Relaxed structures: La3ZnAlS7

In La3ZnAlS7, one La atom in 12 was replaced by Ca or Lu. All runs used one cell of 48 atoms, in which the atoms and the lattice relaxed.

La3ZnAlS7 (P63), relaxed in r2SCAN:
{"group": "P6_3", "cell": {"a": 10.281, "c": 6.114}, "sites": [["Al", "2b", "1/3", "2/3", 0.4295], ["La", "6c", 0.1373, 0.3751, 0.0105], ["S", "2b", "1/3", "2/3", 0.7935], ["S", "6c", 0.0924, 0.2485, 0.5436], ["S", "6c", 0.1039, 0.5835, 0.2828], ["Zn", "2a", 0, 0, 0.0739]]}

La3ZnAlS7 (P63), relaxed in PBEsol:
{"group": "P6_3", "cell": {"a": 10.162, "c": 5.974}, "sites": [["Al", "2b", "1/3", "2/3", 0.4331], ["La", "6c", 0.1371, 0.3739, 0.0151], ["S", "2b", "1/3", "2/3", 0.8047], ["S", "6c", 0.0928, 0.2513, 0.5354], ["S", "6c", 0.1003, 0.582, 0.2856], ["Zn", "2a", 0, 0, 0.0617]]}

La3ZnAlS7 (P63), relaxed in HSE06:
{"group": "P6_3", "cell": {"a": 10.253, "c": 6.114}, "sites": [["Al", "2b", "1/3", "2/3", 0.9274], ["La", "6c", 0.1377, 0.3755, 0.5083], ["S", "2b", "1/3", "2/3", 0.2916], ["S", "6c", 0.0934, 0.2496, 0.0456], ["S", "6c", 0.104, 0.5841, 0.7796], ["Zn", "2a", 0, 0, 0.0883]]}

La3ZnAlS7 (P63), relaxed in HISS+SOC:
{"group": "P6_3", "cell": {"a": 10.254, "c": 6.095}, "sites": [["Al", "2b", "1/3", "2/3", 0.5706], ["La", "6c", 0.1362, 0.7609, 0.9907], ["S", "2b", "1/3", "2/3", 0.2073], ["S", "6c", 0.0916, 0.8434, 0.4559], ["S", "6c", 0.1051, 0.5198, 0.7183], ["Zn", "2a", 0, 0, 0.4196]]}

Ca substituting for La in La3ZnAlS7 (P63), 1 in 12, relaxed in r2SCAN:
48
Lattice="10.2541 -0.0153 -0.0084 -5.1403 8.9019 0.0091 -0.0101 0.0068 12.2049" pbc="T T T"
Ca 1.917 7.665 0.014
Al 5.122 2.939 0.432
S -0.019 5.924 1.244
S 5.442 0.911 1.335
S 3.183 3.679 1.313
S 6.72 4.266 1.311
Zn -0.008 0.013 2.622
S 0.333 2.223 2.801
S -3.396 7.517 2.799
S 3.031 8.087 2.826
La 4.577 5.579 2.936
La 3.144 1.223 2.983
La 7.621 2.101 2.959
Al -0.023 5.922 3.454
S 5.123 2.984 4.298
S -1.619 4.623 4.382
S 1.913 5.186 4.36
S -0.35 7.964 4.368
Zn 5.112 8.882 5.65
S 8.511 1.389 5.825
S 4.797 6.665 5.821
S 2.076 0.817 5.855
La 0.507 3.342 6.046
La -2.511 6.776 6.046
La 1.987 7.677 6.003
Al 5.127 2.968 6.523
S 5.451 0.918 7.407
S 3.192 3.695 7.426
S 6.727 4.257 7.445
S 0.003 5.943 7.359
Zn -5.126 8.903 8.698
S 3.056 8.07 8.819
S 0.326 2.213 8.901
S -3.386 7.502 8.908
La 3.152 1.201 9.104
La 7.614 2.073 9.118
La 4.578 5.562 9.116
Al 0.023 5.979 9.596
S 5.115 2.96 10.413
S -1.605 4.652 10.456
S 1.931 5.202 10.484
S -0.312 8.01 10.492
Zn 5.04 8.87 11.783
S 2.03 0.814 11.943
S 8.467 1.388 11.953
S 4.765 6.665 11.97
La 0.488 3.351 12.12
La -2.509 6.805 12.128

Ca substituting for La in La3ZnAlS7 (P63), 1 in 12, relaxed in PBEsol:
48
Lattice="10.1348 -0.0131 -0.0062 -5.0787 8.7972 0.0081 -0.0076 0.0069 11.9292" pbc="T T T"
Al 5.066 2.905 0.405
S -0.008 5.864 1.146
S 5.387 0.867 1.288
S 3.119 3.651 1.268
S 6.67 4.237 1.271
Zn -0.002 0.013 2.633
S 0.34 2.225 2.787
La 4.53 5.524 2.85
S -3.334 7.406 2.786
S 2.977 7.989 2.807
La 3.099 1.206 2.889
La 7.541 2.068 2.871
Al -0.018 5.856 3.353
S 5.065 2.95 4.135
S 1.922 5.115 4.249
S -1.622 4.552 4.265
S -0.343 7.906 4.255
Zn 5.051 8.778 5.596
S 8.392 1.396 5.746
S 4.731 6.561 5.745
S 2.077 0.812 5.768
La 0.497 3.291 5.881
La -2.487 6.709 5.881
La 1.974 7.588 5.854
Al 5.069 2.934 6.356
S 0 5.87 7.129
S 5.39 0.876 7.227
S 3.128 3.665 7.243
S 6.678 4.228 7.26
Zn -5.068 8.798 8.571
S 0.334 2.213 8.744
S -3.326 7.395 8.749
S 2.992 7.972 8.676
La 3.103 1.19 8.874
La 7.537 2.045 8.884
La 4.537 5.51 8.879
Al 0.02 5.905 9.361
S 5.061 2.93 10.112
S -1.616 4.575 10.205
S 1.938 5.123 10.23
S -0.313 7.943 10.242
Zn 4.988 8.771 11.584
S 2.037 0.812 11.724
S 8.353 1.395 11.728
S 4.699 6.566 11.742
La 0.478 3.3 11.826
La -2.488 6.732 11.833
Ca 1.914 7.58 11.89

Ca substituting for La in La3ZnAlS7 (P63), 1 in 12, relaxed in HSE06:
48
Lattice="10.2399 -0.0161 -0.0086 -5.1339 8.8874 0.0171 -0.0103 0.0176 12.1812" pbc="T T T"
Ca 1.899 7.65 0.039
Al 5.114 2.937 0.444
S 3.177 3.671 1.327
S 6.703 4.267 1.329
S -0.03 5.904 1.252
S 5.443 0.916 1.354
Zn -0.005 0.018 2.547
S 0.335 2.233 2.793
S -3.384 7.504 2.794
S 3.022 8.076 2.832
La 4.57 5.571 2.945
La 3.141 1.223 2.987
La 7.612 2.106 2.966
Al -0.026 5.914 3.463
S 5.116 2.981 4.296
S -1.613 4.613 4.398
S 1.912 5.191 4.371
S -0.357 7.952 4.379
Zn 5.102 8.871 5.574
S 2.079 0.823 5.839
S 8.494 1.398 5.81
S 4.79 6.648 5.809
La 0.51 3.342 6.045
La -2.508 6.769 6.048
La 1.982 7.67 6.003
Al 5.118 2.968 6.523
S 5.453 0.923 7.41
S 3.186 3.688 7.43
S 0.003 5.938 7.351
S 6.709 4.261 7.45
Zn -5.114 8.898 8.619
S 3.047 8.061 8.8
S 0.327 2.226 8.881
S -3.373 7.491 8.89
La 3.149 1.206 9.094
La 7.604 2.081 9.109
La 4.572 5.559 9.109
Al 0.02 5.977 9.589
S 5.109 2.961 10.398
S -1.6 4.647 10.453
S 1.93 5.212 10.482
S -0.324 8.001 10.49
Zn 5.027 8.863 11.701
S 2.033 0.825 11.913
S 8.452 1.407 11.93
S 4.764 6.651 11.948
La 0.491 3.356 12.105
La -2.51 6.801 12.116

Lu substituting for La in La3ZnAlS7 (P63), 1 in 12, relaxed in r2SCAN:
48
Lattice="10.1757 -0.0318 -0.0178 -5.1154 8.8537 -0.0023 -0.0208 -0.0152 12.3312" pbc="T T T"
Lu 1.879 7.609 0.038
Al 5.088 2.878 0.439
S 5.369 0.825 1.333
S 3.16 3.623 1.334
S 6.696 4.187 1.326
S 0.058 5.963 1.285
Zn 5.029 8.792 2.447
S 2.954 7.949 2.644
S 0.267 2.177 2.739
S -3.37 7.482 2.771
La 7.52 2.026 3.014
La 4.564 5.493 2.973
La 3.092 1.22 3.053
Al -0.009 5.898 3.516
S 5.07 2.938 4.381
S -1.624 4.611 4.417
S 1.894 5.106 4.424
S -0.328 7.931 4.437
Zn -5.112 8.845 5.59
S 8.415 1.32 5.806
S 4.775 6.607 5.79
S 2.05 0.84 5.887
La 0.454 3.326 6.145
La -2.481 6.75 6.127
La 1.966 7.568 6.104
Al 5.071 2.937 6.611
S 5.375 0.881 7.496
S 3.153 3.697 7.533
S 6.69 4.203 7.524
S -0.01 5.898 7.509
Zn 0.038 0.007 8.692
S 3.047 7.975 8.852
S 0.291 2.218 8.98
S -3.336 7.468 8.975
La 3.113 1.219 9.209
La 7.516 2.009 9.207
La 4.574 5.505 9.237
Al 0.003 5.941 9.745
S 5.063 2.921 10.547
S -1.627 4.629 10.613
S 1.903 5.258 10.724
S -0.234 7.978 10.682
Zn 4.967 8.782 11.748
S 1.975 0.809 12.001
S 8.272 1.213 11.992
S 4.651 6.598 12.073
La 0.44 3.306 12.272
La -2.511 6.775 12.296

Lu substituting for La in La3ZnAlS7 (P63), 1 in 12, relaxed in PBEsol:
48
Lattice="10.0714 -0.0273 -0.0165 -5.0593 8.7684 -0.0029 -0.0195 -0.0153 11.9897" pbc="T T T"
Al 5.041 2.856 0.398
S 0.072 5.918 1.163
S 5.33 0.792 1.269
S 3.103 3.605 1.271
S 6.648 4.181 1.269
Zn 4.986 8.714 2.493
S 2.903 7.886 2.639
S 0.289 2.185 2.744
S -3.32 7.375 2.766
La 3.056 1.193 2.92
La 7.457 2.008 2.895
La 4.51 5.457 2.865
Al -0.005 5.847 3.385
S 5.016 2.909 4.177
S -1.625 4.548 4.264
S 1.907 5.057 4.281
S -0.331 7.888 4.289
Zn -5.062 8.758 5.54
S 8.311 1.34 5.718
S 4.703 6.522 5.717
S 2.059 0.822 5.779
La 0.458 3.273 5.922
La -2.467 6.689 5.916
La 1.949 7.511 5.907
Al 5.018 2.905 6.398
S -0.014 5.831 7.213
S 5.328 0.844 7.268
S 3.09 3.663 7.301
S 6.641 4.186 7.286
Zn 0.028 0.001 8.555
S 2.975 7.908 8.702
S 0.311 2.216 8.786
S -3.288 7.369 8.791
La 3.075 1.198 8.924
La 7.462 2.003 8.912
La 4.525 5.467 8.927
Al -0.002 5.875 9.44
S 5.021 2.902 10.172
S -1.637 4.559 10.294
S 1.911 5.184 10.394
S -0.243 7.921 10.356
Zn 4.933 8.709 11.524
S 1.997 0.8 11.748
S 8.196 1.256 11.725
S 4.575 6.521 11.789
La 0.434 3.262 11.907
La -2.495 6.706 11.923
Lu 1.883 7.53 11.953
